Relaxed structures: Mg3S2Se

One point defect at a time was put into Mg3S2Se: Se vacancy; Mg interstitial; O interstitial. The perfect cell has 30 atoms. Its lattice was held, and the atoms relaxed.

A neutral Se vacancy in Mg3S2Se (I-4m2), 30-atom cell, relaxed in PBEsol (VASP):
{"group": "I-4", "cell": {"a": 9.093, "c": 17.184}, "sites": [["Mg", "2a", 0, 0, 0], ["Mg", "4e", 0, 0, 0.3392], ["Mg", "8g", 0.0879, 0.6737, 0.8308], ["Mg", "8g", 0.095, 0.7048, 0.161], ["Mg", "8g", 0.1043, 0.7013, 0.4982], ["S", "4f", 0, 0.5, 0.0814], ["S", "8g", 0.0954, 0.2033, 0.9177], ["S", "8g", 0.096, 0.2055, 0.5822], ["Se", "8g", 0.1127, 0.1973, 0.2498]]}

A neutral Mg interstitial in Mg3S2Se (I-4m2), 30-atom cell, relaxed in PBEsol (VASP):
31
Lattice="-8.1334 4.0667 0 4.0667 8.1334 0 2.0333 -6.1001 -8.5918" pbc="T T T"
Mg 2.051 2.299 -8.487
S 4.195 1.807 -7.367
S -0.104 1.924 -7.371
S -4.027 2.07 -7.304
S 0.112 -1.957 -7.163
S -3.971 -1.856 -7.18
Mg 3.817 3.802 -6.094
Mg 0.341 3.892 -6.098
Mg 0.222 0.125 -5.871
Mg -1.942 -2.132 -5.788
Mg -4.216 0.179 -5.83
Mg -3.87 4.013 -5.839
Se -1.738 4.078 -4.461
Se -1.975 -0.026 -4.366
Se -2.232 8.087 -4.442
Se 2.188 0.091 -4.315
Se 2.096 4.168 -3.979
Mg -6.098 1.996 -2.943
Mg -1.892 2.129 -2.876
Mg -1.965 6.087 -2.859
Mg 2.12 2.005 -2.623
Mg 2.068 6.227 -2.461
S -3.994 1.957 -1.691
S 0.019 2.077 -1.359
S -3.944 5.908 -1.393
S -3.894 10.213 -1.367
S -0.054 6.288 -1.334
Mg -4.1 8.036 -0.18
Mg -3.969 3.765 -0.077
Mg 0.06 4.207 -0.078
Mg -8.005 4.106 -0.009

A neutral O interstitial in Mg3S2Se (I-4m2), 30-atom cell, relaxed in PBEsol (VASP):
31
Lattice="-8.1334 4.0667 0 4.0667 8.1334 0 2.0333 -6.1001 -8.5918" pbc="T T T"
Mg -2.049 2.076 -8.578
Mg 2.017 2.117 -8.564
Mg -2.008 -1.971 -8.537
S -4.096 -1.882 -7.235
S 0.051 -1.883 -7.202
S -4.072 2.127 -7.172
S -0.025 2.086 -7.204
S 4.081 2.076 -7.232
Mg -0.226 4.191 -5.973
Mg 4.274 4.172 -5.972
Mg -4.05 0.096 -5.786
Mg -4.126 4.16 -5.766
Mg 0.039 0.101 -5.741
Se 2.022 3.707 -4.879
Se -2.062 4.106 -4.25
Se -2.026 -0.073 -4.242
Se 2.032 0.122 -4.156
Se -2.023 8.208 -4.243
O 2.053 4.191 -3.089
Mg -2.047 2.025 -2.753
Mg -6.084 2.118 -2.704
Mg -2.045 6.155 -2.721
Mg 2.03 2.26 -2.631
Mg 2.054 6.056 -2.621
S -4.049 2.108 -1.333
S -0.056 2.127 -1.344
S -4.044 6.139 -1.321
S -0.027 6.215 -1.344
S -4.017 10.234 -1.302
Mg -0.006 0.093 -0.028
Mg 0.019 4.178 -0.009
